Relaxed structures: InAlPSb

Superlattices of InAlPSb and InAlNSb were built with (001) interfaces. Each has n planes of P and then n of N, and n was varied. Indices refer to the conventional cell of the ordered crystal (P-4m2). Each stands free: its atoms and lattice relaxed, so the two kinds of layer share one in-plane lattice. The two pure crystals are given unstrained, in the same structure.

InAlPSb (P-4m2), relaxed in r2SCAN (VASP):
{"group": "P-4m2", "cell": {"a": 4.247, "c": 12.105}, "sites": [["Al", "2g", 0, 0.5, 0.8699], ["In", "2g", 0, 0.5, 0.3536], ["P", "2e", 0, 0, 0.2313], ["Sb", "1b", 0.5, 0.5, 0], ["Sb", "1c", 0.5, 0.5, 0.5]]}

In2Al2PNSb2 (Pmm2), 1 + 1 superlattice, relaxed in PBEsol (VASP):
{"group": "Pmm2", "cell": {"a": 3.898, "b": 4.179, "c": 11.571}, "sites": [["Al", "1b", 0, 0.5, 0.8805], ["Al", "1c", 0.5, 0, 0.1658], ["In", "1b", 0, 0.5, 0.308], ["In", "1c", 0.5, 0, 0.6359], ["N", "1a", 0, 0, 0.224], ["P", "1a", 0, 0, 0.775], ["Sb", "1d", 0.5, 0.5, 0.0287], ["Sb", "1d", 0.5, 0.5, 0.4822]]}

In2Al2PNSb2 (P-4m2), 2 + 2 superlattice, unstable to distortion according to a learned potential, relaxed in PBEsol (VASP):
{"group": "P-4m2", "cell": {"a": 4.057, "c": 22.945}, "sites": [["Al", "2g", 0, 0.5, 0.1546], ["Al", "2g", 0, 0.5, 0.703], ["In", "2g", 0, 0.5, 0.4196], ["In", "2g", 0, 0.5, 0.9179], ["N", "2e", 0, 0, 0.1276], ["P", "2e", 0, 0, 0.3531], ["Sb", "1b", 0.5, 0.5, 0], ["Sb", "1c", 0.5, 0.5, 0.5], ["Sb", "2f", 0.5, 0.5, 0.226]]}

InAlNSb (P-4m2), unstable to distortion according to a learned potential, relaxed in PBEsol (VASP):
{"group": "P-4m2", "cell": {"a": 3.297, "c": 14.622}, "sites": [["Al", "2g", 0, 0.5, 0.8491], ["In", "2g", 0, 0.5, 0.3151], ["N", "2e", 0, 0, 0.2055], ["Sb", "1b", 0.5, 0.5, 0], ["Sb", "1c", 0.5, 0.5, 0.5]]}
